Relaxed structures: AlInGa2S6

A uniaxial stress strained AlInGa2S6 along [11-20]. Positive strain is tensile. The atoms and the rest of the lattice relaxed, so that the only stress is the imposed one.

AlInGa2S6 (R3), relaxed in PBE+D3 (CP2K):
{"group": "R3", "cell": {"a": 6.268, "c": 16.902}, "sites": [["Al", "3a", 0, 0, 0.348], ["Ga", "3a", 0, 0, 0.137], ["Ga", "3a", 0, 0, 0.65], ["In", "3a", 0, 0, 0.8615], ["S", "9b", 0.0234, 0.7219, 0.2527], ["S", "9b", 0.0248, 0.3513, 0.4152]]}

AlInGa2S6 (R3), -1.5% uniaxial strain along [11-20], relaxed in LDA (GPAW):
10
Lattice="3.0458 -5.5735 -1.8026 0.0046 -5.5633 3.5815 -3.0362 -5.5683 -1.8025" pbc="T T T"
S -0.775 -6.934 -1.978
S 1.156 -9.784 -1.784
S -2.067 -9.78 -0.148
Ga 0.026 -14.338 -0.035
Al 0.011 -10.888 -0.003
Ga -0.003 -5.825 -0.026
In -0.009 -2.356 0.013
S 2.068 -6.923 0.284
S -1.265 -6.928 1.673
S 0.93 -9.772 1.886

AlInGa2S6 (R3), -1.5% uniaxial strain along [11-20], relaxed in PBE+D3 (CP2K):
10
Lattice="3.1028 -5.662 -1.8341 0.0163 -5.6429 3.6367 -3.0713 -5.6446 -1.8348" pbc="T T T"
S -0.767 -7.019 -2.003
S 1.192 -9.922 -1.805
S -2.06 -9.909 -0.158
Ga 0.068 -14.634 -0.047
Al 0.029 -11.056 -0.006
Ga 0.01 -5.929 -0.025
In -0.011 -2.346 0.011
S 2.098 -7.013 0.292
S -1.283 -7.016 1.685
S 0.961 -9.904 1.896

AlInGa2S6 (R3), +1.5% uniaxial strain along [11-20], relaxed in LDA (GPAW):
10
Lattice="3.1295 -5.528 -1.7641 -0.0044 -5.5369 3.5481 -3.1378 -5.5328 -1.7639" pbc="T T T"
S -0.817 -6.877 -1.938
S 1.179 -9.711 -1.735
S -2.146 -9.714 -0.12
Ga -0.025 -14.252 0.03
Al -0.009 -10.811 0.002
Ga 0.003 -5.797 0.023
In 0.009 -2.333 -0.011
S 2.121 -6.888 0.292
S -1.326 -6.883 1.665
S 0.946 -9.721 1.893

AlInGa2S6 (R3), +1.5% uniaxial strain along [11-20], relaxed in PBE+D3 (CP2K):
10
Lattice="3.1694 -5.6099 -1.7919 -0.0133 -5.6232 3.602 -3.1927 -5.6237 -1.7899" pbc="T T T"
S -0.823 -6.976 -1.965
S 1.17 -9.85 -1.748
S -2.181 -9.86 -0.12
Ga -0.054 -14.56 0.031
Al -0.021 -10.99 0.001
Ga -0.007 -5.904 0.017
In 0.011 -2.326 -0.008
S 2.136 -6.981 0.305
S -1.347 -6.976 1.677
S 0.934 -9.862 1.911

AlInGa2S6 (R3), +3% uniaxial strain along [11-20], relaxed in LDA (GPAW):
10
Lattice="3.1722 -5.5052 -1.7488 -0.0086 -5.5216 3.5334 -3.1877 -5.5144 -1.7478" pbc="T T T"
S -0.835 -6.848 -1.921
S 1.188 -9.674 -1.716
S -2.186 -9.679 -0.108
Al -0.015 -10.773 0.002
Ga 0.007 -5.782 0.043
In 0.019 -2.32 -0.02
Ga -0.05 -14.209 0.056
S 2.149 -6.868 0.294
S -1.351 -6.86 1.66
S 0.954 -9.693 1.894

AlInGa2S6 (R3), +3% uniaxial strain along [11-20], relaxed in PBE+D3 (CP2K):
10
Lattice="3.2076 -5.5849 -1.7592 -0.0236 -5.624 3.598 -3.2485 -5.6097 -1.7554" pbc="T T T"
S -0.842 -6.946 -1.928
S 1.157 -9.82 -1.704
S -2.234 -9.831 -0.079
Al -0.036 -10.968 0.022
In 0.025 -2.317 -0.021
Ga -0.117 -14.526 0.108
Ga 0.006 -5.889 0.078
S 2.161 -6.975 0.321
S -1.37 -6.965 1.685
S 0.927 -9.855 1.935

AlInGa2S6 (R3), +3% uniaxial strain along [11-20], other dimensions held, relaxed in LDA (GPAW):
10
Lattice="3.1799 -5.5534 -1.7825 0 -5.5534 3.5649 -3.1799 -5.5534 -1.7825" pbc="T T T"
S -0.824 -6.902 -1.961
S 1.203 -9.749 -1.762
S -2.177 -9.749 -0.134
Ga -0.02 -14.31 0.016
Al 0.001 -10.853 -0.015
Ga 0.013 -5.825 0.02
In 0.015 -2.344 -0.016
S 2.163 -6.914 0.285
S -1.339 -6.901 1.67
S 0.965 -9.756 1.897

AlInGa2S6 (R3), +3% uniaxial strain along [11-20], other dimensions held, relaxed in PBE+D3 (CP2K):
10
Lattice="3.2281 -5.635 -1.8094 0 -5.635 3.6189 -3.2281 -5.635 -1.8094" pbc="T T T"
S -0.816 -6.992 -1.985
S 1.203 -9.876 -1.771
S -2.194 -9.878 -0.137
Ga -0.031 -14.643 0.015
Al 0.006 -11.032 -0.018
Ga 0.008 -5.921 0.014
In 0.022 -2.315 -0.011
S 2.183 -7.002 0.299
S -1.345 -6.983 1.681
S 0.962 -9.884 1.913
